Relaxed structures: Mg2Sc2Ir4B

In Mg2Sc2Ir4B, one B atom in 4 was replaced by C or N. All runs used one cell of 36 atoms, in which the atoms and the lattice relaxed.

Mg2Sc2Ir4B (I4/mmm), relaxed in HSEsol:
{"group": "I4/mmm", "cell": {"a": 5.976, "c": 7.436}, "sites": [["B", "2a", 0, 0, 0], ["Ir", "8h", 0.2412, 0.2412, 0], ["Mg", "4e", 0, 0, 0.3006], ["Sc", "4d", 0, 0.5, 0.25]]}

C substituting for B in Mg2Sc2Ir4B (I4/mmm), 1 in 4, relaxed in r2SCAN:
{"group": "I4/mmm", "cell": {"a": 8.491, "c": 15.106}, "sites": [["B", "2b", 0, 0, 0.5], ["B", "4d", 0, 0.5, 0.25], ["C", "2a", 0, 0, 0], ["Ir", "8i", 0, 0.2386, 0], ["Ir", "8j", 0, 0.242, 0.5], ["Ir", "16n", 0, 0.2576, 0.2493], ["Mg", "4e", 0, 0, 0.147], ["Mg", "4e", 0, 0, 0.35], ["Mg", "8g", 0, 0.5, 0.0999], ["Sc", "16m", 0.2487, 0.2487, 0.374]]}

C substituting for B in Mg2Sc2Ir4B (I4/mmm), 1 in 4, relaxed in PBEsol:
{"group": "I4/mmm", "cell": {"a": 8.41, "c": 15.162}, "sites": [["B", "2b", 0, 0, 0.5], ["B", "4d", 0, 0.5, 0.25], ["C", "2a", 0, 0, 0], ["Ir", "8i", 0, 0.24, 0], ["Ir", "8j", 0, 0.2438, 0.5], ["Ir", "16n", 0, 0.2558, 0.2493], ["Mg", "4e", 0, 0, 0.1451], ["Mg", "4e", 0, 0, 0.3521], ["Mg", "8g", 0, 0.5, 0.1017], ["Sc", "16m", 0.2487, 0.2487, 0.374]]}

C substituting for B in Mg2Sc2Ir4B (I4/mmm), 1 in 4, relaxed in HSE06:
{"group": "I4/mmm", "cell": {"a": 8.482, "c": 15.047}, "sites": [["B", "2b", 0, 0, 0.5], ["B", "4d", 0, 0.5, 0.25], ["C", "2a", 0, 0, 0], ["Ir", "8i", 0, 0.2374, 0], ["Ir", "8j", 0, 0.2413, 0.5], ["Ir", "16n", 0, 0.2584, 0.2494], ["Mg", "4e", 0, 0, 0.1482], ["Mg", "4e", 0, 0, 0.3493], ["Mg", "8g", 0, 0.5, 0.0993], ["Sc", "16m", 0.2488, 0.2488, 0.3738]]}

N substituting for B in Mg2Sc2Ir4B (I4/mmm), 1 in 4, relaxed in r2SCAN:
{"group": "I4/mmm", "cell": {"a": 8.498, "c": 15.021}, "sites": [["B", "2b", 0, 0, 0.5], ["B", "4d", 0, 0.5, 0.25], ["Ir", "8i", 0, 0.2429, 0], ["Ir", "8j", 0, 0.2419, 0.5], ["Ir", "16n", 0, 0.2573, 0.2481], ["Mg", "4e", 0, 0, 0.1409], ["Mg", "4e", 0, 0, 0.3487], ["Mg", "8g", 0, 0.5, 0.0999], ["N", "2a", 0, 0, 0], ["Sc", "16m", 0.2478, 0.2478, 0.3735]]}

N substituting for B in Mg2Sc2Ir4B (I4/mmm), 1 in 4, relaxed in PBEsol:
{"group": "I4/mmm", "cell": {"a": 8.421, "c": 15.065}, "sites": [["B", "2b", 0, 0, 0.5], ["B", "4d", 0, 0.5, 0.25], ["Ir", "8i", 0, 0.2434, 0], ["Ir", "8j", 0, 0.2436, 0.5], ["Ir", "16n", 0, 0.2557, 0.2482], ["Mg", "4e", 0, 0, 0.1401], ["Mg", "4e", 0, 0, 0.351], ["Mg", "8g", 0, 0.5, 0.1015], ["N", "2a", 0, 0, 0], ["Sc", "16m", 0.2479, 0.2479, 0.3736]]}

N substituting for B in Mg2Sc2Ir4B (I4/mmm), 1 in 4, relaxed in HSE06:
{"group": "I4/mmm", "cell": {"a": 8.487, "c": 14.958}, "sites": [["B", "2b", 0, 0, 0.5], ["B", "4d", 0, 0.5, 0.25], ["Ir", "8i", 0, 0.2417, 0], ["Ir", "8j", 0, 0.2412, 0.5], ["Ir", "16n", 0, 0.2579, 0.2483], ["Mg", "4e", 0, 0, 0.1415], ["Mg", "4e", 0, 0, 0.348], ["Mg", "8g", 0, 0.5, 0.0993], ["N", "2a", 0, 0, 0], ["Sc", "16m", 0.2479, 0.2479, 0.3735]]}

N substituting for B in Mg2Sc2Ir4B (I4/mmm), 1 in 4, relaxed in HSEsol:
{"group": "I4/mmm", "cell": {"a": 8.423, "c": 14.871}, "sites": [["B", "2b", 0, 0, 0.5], ["B", "4d", 0, 0.5, 0.25], ["Ir", "8i", 0, 0.242, 0], ["Ir", "8j", 0, 0.2419, 0.5], ["Ir", "16n", 0, 0.2573, 0.2483], ["Mg", "4e", 0, 0, 0.1413], ["Mg", "4e", 0, 0, 0.3486], ["Mg", "8g", 0, 0.5, 0.0998], ["N", "2a", 0, 0, 0], ["Sc", "16m", 0.248, 0.248, 0.3735]]}
